Crystal record: LuBi2 (Cmce)

LuBi2 was modelled from YPb2 (Cmce; itself made from LaSb2 by substitution) by replacing Pb by Bi, then replacing Y by Lu.

PBEsol: plane-wave DFT (VASP), gave the structure
MACE-MPA-0: machine-learned potential, relaxed for itself
LAK: meta-GGA DFT (VASP), at the PBEsol geometry

Computing times, on virtual CPUs of a shared server
Method | k-points | One run
PBEsol (VASP) | 7×7×2 | 2.5 min on 12 CPUs
LAK (VASP) | 7×7×2 | 13 min on 4 CPUs
MACE-MPA-0 | n/a | under 1 s on 1 CPU
One run is the wall time to compute the 12-atom cell from scratch, at fixed geometry with those k-points, plus any analysis of its bands, orbitals and charges, which differs between methods.

The density of states is a broadened average over interpolated bands, and can be 20% or more from the value at the Fermi level itself.

The crystal is orthorhombic (Cmce). Its primitive cell in extended XYZ format, in Å:
12
Lattice="3.1654 -3.1235 0 3.1654 3.1235 0 0 0 17.1844" pbc="T T T"
Lu 3.165 -0.973 15.362
Lu 3.165 0.973 1.823
Lu 3.165 -2.15 6.77
Lu 3.165 2.15 10.415
Bi 3.165 -0.967 9.811
Bi 3.165 0.967 7.374
Bi 3.165 -2.156 1.219
Bi 3.165 2.156 15.966
Bi 4.748 0.724 12.888
Bi 4.748 -0.724 4.296
Bi 1.583 -0.724 4.296
Bi 1.583 0.724 12.888

Method | Formation energy (eV/atom) | Volume per atom (Å³) | Bulk modulus (GPa) | Density of states within 0.4 eV of E_F (states/eV per atom)
PBEsol | −0.478 | 28.32 | n/a | 0.41
MACE-MPA-0 | −0.420 | 29.70 | 53 | n/a
LAK | n/a | n/a | n/a | 0.36

It has no band gap in PBEsol, and the states at the Fermi level are mainly Bi p and Lu d.

At 0 K, MACE-MPA-0 finds no imaginary vibration in a supercell of 48 atoms.